Relaxed structures: Ge3Si

In Ge3Si, one Ge atom in 24 (site 1 of 3) was replaced by C, As or Sb. All runs used one cell of 32 atoms, in which the atoms and the lattice relaxed.

Ge3Si (Pmma), relaxed in r2SCAN+SOC:
{"group": "Pmma", "cell": {"a": 3.965, "b": 3.969, "c": 11.202}, "sites": [["Ge", "2e", 0.25, 0, 0.0637], ["Ge", "2e", 0.25, 0, 0.5643], ["Ge", "2f", 0.25, 0.5, 0.1915], ["Si", "2f", 0.25, 0.5, 0.6862]]}

Ge3Si (Pmma), relaxed in HSE06:
{"group": "Pmma", "cell": {"a": 3.972, "b": 3.972, "c": 11.233}, "sites": [["Ge", "2e", 0.25, 0, 0.0637], ["Ge", "2e", 0.25, 0, 0.5642], ["Ge", "2f", 0.25, 0.5, 0.1916], ["Si", "2f", 0.25, 0.5, 0.6862]]}

C substituting for Ge (site 1 of 3) in Ge3Si (Pmma), 1 in 24, relaxed in r2SCAN:
{"group": "Fmm2", "cell": {"a": 7.852, "b": 15.666, "c": 22.114}, "sites": [["C", "4a", 0, 0, 0.281], ["Ge", "4a", 0, 0, 0.0305], ["Ge", "4a", 0, 0, 0.5302], ["Ge", "4a", 0, 0, 0.781], ["Ge", "8b", 0.25, 0.25, 0.2165], ["Ge", "8c", 0, 0.1083, 0.3355], ["Ge", "8c", 0, 0.1217, 0.5976], ["Ge", "8c", 0, 0.1253, 0.0947], ["Ge", "8c", 0, 0.1272, 0.8446], ["Ge", "8c", 0, 0.2451, 0.2803], ["Ge", "8c", 0, 0.2494, 0.5303], ["Ge", "8d", 0.2197, 0, 0.2254], ["Ge", "16e", 0.2448, 0.1224, 0.4054], ["Si", "8b", 0.25, 0.25, 0.4668], ["Si", "8d", 0.2492, 0, 0.9692], ["Si", "16e", 0.2442, 0.1225, 0.1584]]}

C substituting for Ge (site 1 of 3) in Ge3Si (Pmma), 1 in 24, relaxed in PBEsol:
{"group": "Fmm2", "cell": {"a": 7.85, "b": 15.656, "c": 22.089}, "sites": [["C", "4a", 0, 0, 0.7189], ["Ge", "4a", 0, 0, 0.2194], ["Ge", "4a", 0, 0, 0.4699], ["Ge", "4a", 0, 0, 0.9696], ["Ge", "8b", 0.25, 0.25, 0.2837], ["Ge", "8c", 0, 0.1078, 0.6648], ["Ge", "8c", 0, 0.1214, 0.4021], ["Ge", "8c", 0, 0.1253, 0.9053], ["Ge", "8c", 0, 0.1273, 0.1555], ["Ge", "8c", 0, 0.2449, 0.7197], ["Ge", "8c", 0, 0.2492, 0.4696], ["Ge", "8d", 0.2183, 0, 0.7741], ["Ge", "16e", 0.2442, 0.1225, 0.5947], ["Si", "8b", 0.25, 0.25, 0.0332], ["Si", "8d", 0.2492, 0, 0.0309], ["Si", "16e", 0.244, 0.122, 0.8414]]}

C substituting for Ge (site 1 of 3) in Ge3Si (Pmma), 1 in 24, relaxed in r2SCAN+SOC:
{"group": "Fmm2", "cell": {"a": 7.852, "b": 15.665, "c": 22.112}, "sites": [["C", "4a", 0, 0, 0.719], ["Ge", "4a", 0, 0, 0.219], ["Ge", "4a", 0, 0, 0.4697], ["Ge", "4a", 0, 0, 0.9695], ["Ge", "8b", 0.25, 0.25, 0.2835], ["Ge", "8c", 0, 0.1083, 0.6645], ["Ge", "8c", 0, 0.1217, 0.4024], ["Ge", "8c", 0, 0.1253, 0.9053], ["Ge", "8c", 0, 0.1272, 0.1554], ["Ge", "8c", 0, 0.2451, 0.7196], ["Ge", "8c", 0, 0.2494, 0.4697], ["Ge", "8d", 0.2197, 0, 0.7746], ["Ge", "16e", 0.2448, 0.1224, 0.5946], ["Si", "8b", 0.25, 0.25, 0.0332], ["Si", "8d", 0.2492, 0, 0.0308], ["Si", "16e", 0.2442, 0.1225, 0.8416]]}

C substituting for Ge (site 1 of 3) in Ge3Si (Pmma), 1 in 24, relaxed in HSE06:
{"group": "Fmm2", "cell": {"a": 7.853, "b": 15.685, "c": 22.162}, "sites": [["C", "4a", 0, 0, 0.7191], ["Ge", "4a", 0, 0, 0.2189], ["Ge", "4a", 0, 0, 0.4696], ["Ge", "4a", 0, 0, 0.9695], ["Ge", "8b", 0.25, 0.25, 0.2835], ["Ge", "8c", 0, 0.1078, 0.6648], ["Ge", "8c", 0, 0.1218, 0.4023], ["Ge", "8c", 0, 0.1254, 0.9054], ["Ge", "8c", 0, 0.1273, 0.1554], ["Ge", "8c", 0, 0.2449, 0.7196], ["Ge", "8c", 0, 0.2493, 0.4697], ["Ge", "8d", 0.2189, 0, 0.7744], ["Ge", "16e", 0.2445, 0.1223, 0.5947], ["Si", "8b", 0.25, 0.25, 0.0333], ["Si", "8d", 0.2493, 0, 0.0307], ["Si", "16e", 0.2441, 0.1224, 0.8415]]}

As substituting for Ge (site 1 of 3) in Ge3Si (Pmma), 1 in 24, relaxed in r2SCAN:
{"group": "Fmm2", "cell": {"a": 7.967, "b": 15.844, "c": 22.423}, "sites": [["As", "4a", 0, 0, 0.7201], ["Ge", "4a", 0, 0, 0.218], ["Ge", "4a", 0, 0, 0.4696], ["Ge", "4a", 0, 0, 0.9696], ["Ge", "8b", 0.25, 0.25, 0.2835], ["Ge", "8c", 0, 0.1249, 0.4051], ["Ge", "8c", 0, 0.125, 0.9054], ["Ge", "8c", 0, 0.1262, 0.1554], ["Ge", "8c", 0, 0.1265, 0.6542], ["Ge", "8c", 0, 0.2495, 0.7201], ["Ge", "8c", 0, 0.25, 0.97], ["Ge", "8d", 0.2428, 0, 0.2846], ["Ge", "16e", 0.2485, 0.1247, 0.0913], ["Si", "8b", 0.25, 0.25, 0.0306], ["Si", "8d", 0.2498, 0, 0.0301], ["Si", "16e", 0.2498, 0.1255, 0.8448]]}

As substituting for Ge (site 1 of 3) in Ge3Si (Pmma), 1 in 24, relaxed in PBEsol:
{"group": "Fmm2", "cell": {"a": 7.965, "b": 15.898, "c": 22.391}, "sites": [["As", "4a", 0, 0, 0.7199], ["Ge", "4a", 0, 0, 0.218], ["Ge", "4a", 0, 0, 0.4694], ["Ge", "4a", 0, 0, 0.9695], ["Ge", "8b", 0.25, 0.25, 0.2835], ["Ge", "8c", 0, 0.1249, 0.4052], ["Ge", "8c", 0, 0.1251, 0.9056], ["Ge", "8c", 0, 0.1261, 0.1554], ["Ge", "8c", 0, 0.1267, 0.6544], ["Ge", "8c", 0, 0.2497, 0.72], ["Ge", "8c", 0, 0.2498, 0.4699], ["Ge", "8d", 0.2439, 0, 0.2849], ["Ge", "16e", 0.2485, 0.1246, 0.0912], ["Si", "8b", 0.25, 0.25, 0.0306], ["Si", "8d", 0.2499, 0, 0.03], ["Si", "16e", 0.2494, 0.1258, 0.8449]]}

As substituting for Ge (site 1 of 3) in Ge3Si (Pmma), 1 in 24, relaxed in r2SCAN+SOC:
{"group": "Fmm2", "cell": {"a": 7.971, "b": 15.864, "c": 22.399}, "sites": [["As", "4a", 0, 0, 0.7201], ["Ge", "4a", 0, 0, 0.218], ["Ge", "4a", 0, 0, 0.4695], ["Ge", "4a", 0, 0, 0.9696], ["Ge", "8b", 0.25, 0.25, 0.2835], ["Ge", "8c", 0, 0.1249, 0.4052], ["Ge", "8c", 0, 0.125, 0.9055], ["Ge", "8c", 0, 0.1261, 0.1554], ["Ge", "8c", 0, 0.1266, 0.6543], ["Ge", "8c", 0, 0.2496, 0.7201], ["Ge", "8c", 0, 0.25, 0.97], ["Ge", "8d", 0.243, 0, 0.2847], ["Ge", "16e", 0.2486, 0.1247, 0.0913], ["Si", "8b", 0.25, 0.25, 0.0306], ["Si", "8d", 0.2498, 0, 0.03], ["Si", "16e", 0.2497, 0.1255, 0.8449]]}

As substituting for Ge (site 1 of 3) in Ge3Si (Pmma), 1 in 24, relaxed in HSE06:
{"group": "Fmm2", "cell": {"a": 7.966, "b": 15.881, "c": 22.485}, "sites": [["As", "4a", 0, 0, 0.7201], ["Ge", "4a", 0, 0, 0.2179], ["Ge", "4a", 0, 0, 0.4695], ["Ge", "4a", 0, 0, 0.9695], ["Ge", "8b", 0.25, 0.25, 0.2837], ["Ge", "8c", 0, 0.1248, 0.4052], ["Ge", "8c", 0, 0.125, 0.9055], ["Ge", "8c", 0, 0.1262, 0.1553], ["Ge", "8c", 0, 0.1264, 0.6543], ["Ge", "8c", 0, 0.2495, 0.7201], ["Ge", "8c", 0, 0.25, 0.47], ["Ge", "8d", 0.2426, 0, 0.2846], ["Ge", "16e", 0.2486, 0.1246, 0.0912], ["Si", "8b", 0.25, 0.25, 0.0308], ["Si", "8d", 0.2498, 0, 0.0302], ["Si", "16e", 0.2498, 0.1255, 0.8448]]}

Sb substituting for Ge (site 1 of 3) in Ge3Si (Pmma), 1 in 24, relaxed in r2SCAN:
{"group": "Fmm2", "cell": {"a": 8.0, "b": 15.895, "c": 22.55}, "sites": [["Ge", "4a", 0, 0, 0.0302], ["Ge", "4a", 0, 0, 0.5302], ["Ge", "4a", 0, 0, 0.7815], ["Ge", "8b", 0.25, 0.25, 0.2166], ["Ge", "8c", 0, 0.125, 0.0944], ["Ge", "8c", 0, 0.1253, 0.8446], ["Ge", "8c", 0, 0.1256, 0.594], ["Ge", "8c", 0, 0.1335, 0.3493], ["Ge", "8c", 0, 0.2485, 0.7798], ["Ge", "8c", 0, 0.2499, 0.53], ["Ge", "8d", 0.2341, 0, 0.7119], ["Ge", "16e", 0.2464, 0.1254, 0.9098], ["Sb", "4a", 0, 0, 0.2804], ["Si", "8b", 0.25, 0.25, 0.4705], ["Si", "8d", 0.25, 0, 0.4701], ["Si", "16e", 0.249, 0.1267, 0.654]]}

Sb substituting for Ge (site 1 of 3) in Ge3Si (Pmma), 1 in 24, relaxed in PBEsol:
{"group": "Fmm2", "cell": {"a": 8.036, "b": 15.89, "c": 22.488}, "sites": [["Ge", "4a", 0, 0, 0.2184], ["Ge", "4a", 0, 0, 0.4699], ["Ge", "4a", 0, 0, 0.9699], ["Ge", "8b", 0.25, 0.25, 0.2835], ["Ge", "8c", 0, 0.125, 0.9055], ["Ge", "8c", 0, 0.1253, 0.1551], ["Ge", "8c", 0, 0.1255, 0.4059], ["Ge", "8c", 0, 0.1337, 0.6505], ["Ge", "8c", 0, 0.2484, 0.2205], ["Ge", "8c", 0, 0.25, 0.4701], ["Ge", "8d", 0.2339, 0, 0.2881], ["Ge", "16e", 0.2463, 0.1253, 0.0902], ["Sb", "4a", 0, 0, 0.7198], ["Si", "8b", 0.25, 0.25, 0.0293], ["Si", "8d", 0.2499, 0, 0.5296], ["Si", "16e", 0.2491, 0.1268, 0.3462]]}

Sb substituting for Ge (site 1 of 3) in Ge3Si (Pmma), 1 in 24, relaxed in r2SCAN+SOC:
{"group": "Fmm2", "cell": {"a": 8.008, "b": 15.896, "c": 22.542}, "sites": [["Ge", "4a", 0, 0, 0.0302], ["Ge", "4a", 0, 0, 0.5302], ["Ge", "4a", 0, 0, 0.7815], ["Ge", "8b", 0.25, 0.25, 0.2166], ["Ge", "8c", 0, 0.125, 0.0945], ["Ge", "8c", 0, 0.1252, 0.8447], ["Ge", "8c", 0, 0.1256, 0.594], ["Ge", "8c", 0, 0.1335, 0.3493], ["Ge", "8c", 0, 0.2484, 0.7797], ["Ge", "8c", 0, 0.25, 0.53], ["Ge", "8d", 0.2341, 0, 0.7119], ["Ge", "16e", 0.2465, 0.1254, 0.9098], ["Sb", "4a", 0, 0, 0.2804], ["Si", "8b", 0.25, 0.25, 0.4705], ["Si", "8d", 0.25, 0, 0.4701], ["Si", "16e", 0.249, 0.1267, 0.654]]}

Sb substituting for Ge (site 1 of 3) in Ge3Si (Pmma), 1 in 24, relaxed in HSE06:
{"group": "Fmm2", "cell": {"a": 7.981, "b": 15.95, "c": 22.62}, "sites": [["Ge", "4a", 0, 0, 0.2182], ["Ge", "4a", 0, 0, 0.4697], ["Ge", "4a", 0, 0, 0.9697], ["Ge", "8b", 0.25, 0.25, 0.2837], ["Ge", "8c", 0, 0.125, 0.9056], ["Ge", "8c", 0, 0.1253, 0.1553], ["Ge", "8c", 0, 0.1255, 0.4061], ["Ge", "8c", 0, 0.1335, 0.6509], ["Ge", "8c", 0, 0.2484, 0.2202], ["Ge", "8c", 0, 0.25, 0.4698], ["Ge", "8d", 0.234, 0, 0.2881], ["Ge", "16e", 0.2465, 0.1255, 0.0901], ["Sb", "4a", 0, 0, 0.7194], ["Si", "8b", 0.25, 0.25, 0.0298], ["Si", "8d", 0.25, 0, 0.0303], ["Si", "16e", 0.249, 0.1266, 0.3458]]}
